Computed properties of W3CoNiAl3 (P-62c)

W3CoNiAl3 was modelled from Ti3Co2Al3 (P-62m) by replacing Ti by W, then replacing 50% of the Co by Ni in an ordered pattern.

The geometry is from r2SCAN (our DFT code, 500 eV cutoff) under symmetry constraints. Single-point runs followed with the hybrid HSE06 (our DFT code). Values from PBEsol (our DFT code) and the machine-learned potential SevenNet-0 follow a separate relaxation.

Computing times, on virtual CPUs of a shared AMD EPYC server
Method | k-points | One run
r2SCAN (our DFT code) | 6×5×5 | 1.7 min on 1 CPU
r2SCAN (VASP) | 6×5×5 | not given
PBEsol (our DFT code) | 6×5×5 | 58 s on 1 CPU
r2SCAN (our DFT code, second run) | 6×5×5 | 71 s on 1 CPU
HSE06 (our DFT code) | 6×5×5 | 2 min on 8 CPUs
SevenNet-0 | n/a | under 1 s on 1 CPU
One run is the wall time to compute the 16-atom cell from scratch, at fixed geometry with those k-points, plus any analysis of its bands, orbitals and charges, which differs between methods.

The properties listed below are for a state with no moment on Co or Ni. HSE06 tends to make a metal's bands too wide and its moments too large, so a GGA is often nearer to measurement. The density of states is a broadened average over interpolated bands, and can be 20% or more from the value at the Fermi level itself.

data_W3CoNiAl3
_symmetry_space_group_name_H-M 'P-62c'
_symmetry_Int_Tables_number 190
_cell_length_a 7.014
_cell_length_b 7.014
_cell_length_c 5.404
_cell_angle_alpha 90
_cell_angle_beta 90
_cell_angle_gamma 120
loop_
_atom_site_label
_atom_site_fract_x
_atom_site_fract_y
_atom_site_fract_z
Al1 0.0004 0.2529 0.25
W1 0 0.6186 0
Ni1 0.6667 0.3333 0.25
Co1 0.3333 0.6667 0.25

Method | Formation energy (eV/atom) | Volume per atom (Å³) | Bulk modulus (GPa) | Density of states within 0.4 eV of E_F (states/eV per atom)
r2SCAN | 0.083 | 14.39 | n/a | 0.74
HSE06 | n/a | n/a | n/a | 0.55
PBEsol | 0.029 | 14.25 | n/a | 0.78
SevenNet-0 | −0.126 | 14.53 | 176 | n/a

It has no band gap in r2SCAN. It has none in HSE06 either. The force field EAM disagrees on the volume per atom, giving 15.94 Å³.

At 0 K, SevenNet-0 finds it unstable, with imaginary vibration at the zone centre (down to 82i cm⁻¹). In r2SCAN it is unstable against its elements.